Relaxed structures: Ti4CrCN4

In Ti4CrCN4, one Ti atom in 16 (site 2 of 4) was replaced by Hf or Pb. All runs used one cell of 40 atoms, in which the atoms and the lattice relaxed.

Hf substituting for Ti (site 2 of 4) in Ti4CrCN4 (R3m), 1 in 16, spin-polarized, relaxed in r2SCAN:
{"group": "R3m", "cell": {"a": 6.031, "c": 36.664}, "sites": [["C", "3a", 0, 0, 0.6011], ["C", "9b", 0.1699, 0.3399, 0.9351], ["Cr", "3a", 0, 0, 0.7003], ["Cr", "9b", 0.0002, 0.5001, 0.7004], ["Hf", "3a", 0, 0, 0.8994], ["N", "3a", 0, 0, 0.0029], ["N", "3a", 0, 0, 0.1987], ["N", "3a", 0, 0, 0.3992], ["N", "3a", 0, 0, 0.7987], ["N", "9b", 0.0003, 0.5001, 0.3993], ["N", "9b", 0.0063, 0.5031, 0.1979], ["N", "9b", 0.1668, 0.3335, 0.1318], ["N", "9b", 0.1671, 0.3342, 0.3363], ["Ti", "3a", 0, 0, 0.0992], ["Ti", "3a", 0, 0, 0.3016], ["Ti", "3a", 0, 0, 0.4987], ["Ti", "9b", 0.0005, 0.5002, 0.0994], ["Ti", "9b", 0.0011, 0.5005, 0.9009], ["Ti", "9b", 0.0013, 0.5006, 0.3012], ["Ti", "9b", 0.1689, 0.3378, 0.8311]]}

Hf substituting for Ti (site 2 of 4) in Ti4CrCN4 (R3m), 1 in 16, spin-polarized, relaxed in PBEsol:
{"group": "R3m", "cell": {"a": 5.994, "c": 36.055}, "sites": [["C", "3a", 0, 0, 0.3984], ["C", "9b", 0.0073, 0.5036, 0.3976], ["Cr", "3a", 0, 0, 0.2995], ["Cr", "9b", 0.1668, 0.3336, 0.6328], ["Hf", "3a", 0, 0, 0.1002], ["N", "3a", 0, 0, 0.2019], ["N", "3a", 0, 0, 0.6017], ["N", "3a", 0, 0, 0.8012], ["N", "3a", 0, 0, 0.9964], ["N", "9b", 0.0009, 0.5005, 0.9963], ["N", "9b", 0.1668, 0.3336, 0.935], ["N", "9b", 0.1668, 0.3337, 0.5355], ["N", "9b", 0.1701, 0.3402, 0.1354], ["Ti", "3a", 0, 0, 0.5016], ["Ti", "3a", 0, 0, 0.6968], ["Ti", "3a", 0, 0, 0.9024], ["Ti", "9b", 0.0037, 0.5019, 0.502], ["Ti", "9b", 0.1668, 0.3337, 0.2356], ["Ti", "9b", 0.1672, 0.3344, 0.4326], ["Ti", "9b", 0.1673, 0.3346, 0.0307]]}

Pb substituting for Ti (site 2 of 4) in Ti4CrCN4 (R3m), 1 in 16, spin-polarized, relaxed in r2SCAN:
{"group": "R3m", "cell": {"a": 6.052, "c": 36.942}, "sites": [["C", "3a", 0, 0, 0.3987], ["C", "9b", 0.0168, 0.5084, 0.3969], ["Cr", "3a", 0, 0, 0.2996], ["Cr", "9b", 0.1671, 0.3343, 0.6326], ["N", "3a", 0, 0, 0.2021], ["N", "3a", 0, 0, 0.601], ["N", "3a", 0, 0, 0.8013], ["N", "3a", 0, 0, 0.9966], ["N", "9b", 0.0005, 0.5002, 0.9966], ["N", "9b", 0.0011, 0.5005, 0.2023], ["N", "9b", 0.1669, 0.3339, 0.9343], ["N", "9b", 0.1723, 0.3446, 0.1375], ["Pb", "3a", 0, 0, 0.0983], ["Ti", "3a", 0, 0, 0.5036], ["Ti", "3a", 0, 0, 0.6958], ["Ti", "3a", 0, 0, 0.9007], ["Ti", "9b", 0.0068, 0.5034, 0.503], ["Ti", "9b", 0.1668, 0.3337, 0.2345], ["Ti", "9b", 0.1683, 0.3366, 0.4321], ["Ti", "9b", 0.1696, 0.3393, 0.031]]}

Pb substituting for Ti (site 2 of 4) in Ti4CrCN4 (R3m), 1 in 16, spin-polarized, relaxed in PBEsol:
{"group": "R3m", "cell": {"a": 6.017, "c": 36.304}, "sites": [["C", "3a", 0, 0, 0.3983], ["C", "9b", 0.0185, 0.5092, 0.3963], ["Cr", "3a", 0, 0, 0.3005], ["Cr", "9b", 0.1671, 0.3342, 0.6328], ["N", "3a", 0, 0, 0.2026], ["N", "3a", 0, 0, 0.6019], ["N", "3a", 0, 0, 0.8011], ["N", "3a", 0, 0, 0.996], ["N", "9b", 0.0003, 0.5001, 0.2029], ["N", "9b", 0.1667, 0.3334, 0.329], ["N", "9b", 0.1672, 0.3343, 0.9351], ["N", "9b", 0.1723, 0.3446, 0.1373], ["Pb", "3a", 0, 0, 0.097], ["Ti", "3a", 0, 0, 0.504], ["Ti", "3a", 0, 0, 0.6943], ["Ti", "3a", 0, 0, 0.9018], ["Ti", "9b", 0.0067, 0.5033, 0.5029], ["Ti", "9b", 0.167, 0.3341, 0.236], ["Ti", "9b", 0.1684, 0.3369, 0.4325], ["Ti", "9b", 0.1699, 0.3398, 0.0293]]}
